Relaxed structures: Mn2FePtNi4

Biaxial strain was applied to Mn2FePtNi4 in the (010) plane. Positive strain is tensile. Indices refer to the conventional cell of the ordered crystal (Pmm2). On the tetragonal axes of the simpler crystal in which Ni and Pt aren't told apart, (010) is of the type {100}. The atoms and the rest of the lattice relaxed, so that the only stress is the imposed one.

Mn2FePtNi4 (Pmm2), -3% biaxial strain in the (010) plane, spin-polarized, relaxed in PBEsol (VASP):
{"group": "Pmm2", "cell": {"a": 3.467, "b": 3.707, "c": 6.941}, "sites": [["Fe", "1d", 0.5, 0.5, 0.5096], ["Mn", "1a", 0, 0, 0.5113], ["Mn", "1a", 0, 0, 0.9875], ["Ni", "1b", 0, 0.5, 0.2504], ["Ni", "1b", 0, 0.5, 0.7494], ["Ni", "1c", 0.5, 0, 0.7499], ["Ni", "1d", 0.5, 0.5, 0.9917], ["Pt", "1c", 0.5, 0, 0.2504]]}

Mn2FePtNi4 (Pmm2), -1.5% biaxial strain in the (010) plane, spin-polarized, relaxed in PBEsol (VASP):
{"group": "Pmm2", "cell": {"a": 3.521, "b": 3.644, "c": 7.048}, "sites": [["Fe", "1d", 0.5, 0.5, 0.5102], ["Mn", "1a", 0, 0, 0.5101], ["Mn", "1a", 0, 0, 0.9887], ["Ni", "1b", 0, 0.5, 0.2503], ["Ni", "1b", 0, 0.5, 0.7492], ["Ni", "1c", 0.5, 0, 0.7495], ["Ni", "1d", 0.5, 0.5, 0.9912], ["Pt", "1c", 0.5, 0, 0.2508]]}

Mn2FePtNi4 (Pmm2), +1.5% biaxial strain in the (010) plane, spin-polarized, relaxed in PBEsol (VASP):
{"group": "Pmm2", "cell": {"a": 3.518, "b": 3.628, "c": 7.263}, "sites": [["Fe", "1d", 0.5, 0.5, 0.4887], ["Mn", "1a", 0, 0, 0.0094], ["Mn", "1a", 0, 0, 0.4919], ["Ni", "1b", 0, 0.5, 0.2511], ["Ni", "1c", 0.5, 0, 0.2508], ["Ni", "1c", 0.5, 0, 0.75], ["Ni", "1d", 0.5, 0.5, 0.0096], ["Pt", "1b", 0, 0.5, 0.7485]]}

Mn2FePtNi4 (Pmm2), +3% biaxial strain in the (010) plane, spin-polarized, relaxed in PBEsol (VASP):
{"group": "Pmm2", "cell": {"a": 3.452, "b": 3.681, "c": 7.37}, "sites": [["Fe", "1d", 0.5, 0.5, 0.4883], ["Mn", "1a", 0, 0, 0.0085], ["Mn", "1a", 0, 0, 0.4927], ["Ni", "1b", 0, 0.5, 0.2514], ["Ni", "1c", 0.5, 0, 0.2508], ["Ni", "1c", 0.5, 0, 0.7501], ["Ni", "1d", 0.5, 0.5, 0.0101], ["Pt", "1b", 0, 0.5, 0.7482]]}

Mn2FePtNi4 (Pmm2), +3% biaxial strain in the (010) plane, other dimensions held, spin-polarized, relaxed in PBEsol (VASP):
{"group": "Pmm2", "cell": {"a": 3.581, "b": 3.681, "c": 7.37}, "sites": [["Fe", "1d", 0.5, 0.5, 0.4885], ["Mn", "1a", 0, 0, 0.0091], ["Mn", "1a", 0, 0, 0.4923], ["Ni", "1b", 0, 0.5, 0.251], ["Ni", "1c", 0.5, 0, 0.251], ["Ni", "1c", 0.5, 0, 0.7499], ["Ni", "1d", 0.5, 0.5, 0.0093], ["Pt", "1b", 0, 0.5, 0.7488]]}
